NaLiAl2O4 (C2/m)

The starting structure is that of LiCoO2 (R-3m), with Co replaced by Al and half of the Li replaced by Na in one ordered arrangement.

Method
PBEsol: plane-wave DFT (VASP), gave the structure
G0W0@PBE: many-body GW (VASP), at the PBEsol geometry
MACE-MPA-0+D3(BJ): machine-learned potential, relaxed for itself
r2SCAN: meta-GGA DFT (GPAW), at the PBEsol geometry

Computing times, on virtual CPUs of a shared server
Method | k-points | One run
PBEsol (VASP) | 10×10×5 | not given
r2SCAN (GPAW) | 10×10×5 | 15 min on 2 CPUs
HSE06@PBE (GPAW) | 5×5×3 | 4.1 min on 2 CPUs
G0W0@PBE (VASP) | 4×4×3 | not given
MACE-MPA-0+D3(BJ) | n/a | under 1 s on 1 CPU
One run is the wall time to compute the 8-atom cell from scratch, at fixed geometry with those k-points, plus any analysis of its bands, orbitals and charges, which differs between methods.

The G0W0@PBE gap is rough, as its k-mesh is coarse.

Properties
Property | Method and value
Band gap (eV) | PBEsol gives 5.55, G0W0@PBE gives 8.40, r2SCAN gives 6.52
Formation energy (eV/atom) | PBEsol gives −2.706, MACE-MPA-0+D3(BJ) gives −2.844
Volume per atom (Å³) | PBEsol gives 8.87, MACE-MPA-0+D3(BJ) gives 8.84
Bulk modulus (GPa) | MACE-MPA-0+D3(BJ) gives 159
Harmonic-mean electron mass (m_e) | PBEsol gives 0.436

In PBEsol the gap is nearly direct; the valence edge is mainly O p.

Stability
At 0 K, MACE-MPA-0+D3(BJ) finds no imaginary vibration in a supercell of 64 atoms.

Structure
{"space_group": "C2/m (No. 12)", "abc_angstrom": [10.23, 2.844, 4.937], "angles": [90, 98.95, 90], "sites": [["Li", "2a", 0, 0, 0], ["O", "4i", 0.3527, 0, 0.1102], ["O", "4i", 0.1524, 0, 0.3788], ["Na", "2d", 0, 0.5, 0.5], ["Al", "4i", 0.7502, 0, 0.2483]]}

Na has 6 O at 2.25 to 2.26 Å; Li has 6 O at 2.20 to 2.24 Å; Al has 6 O at 1.91 to 1.95 Å.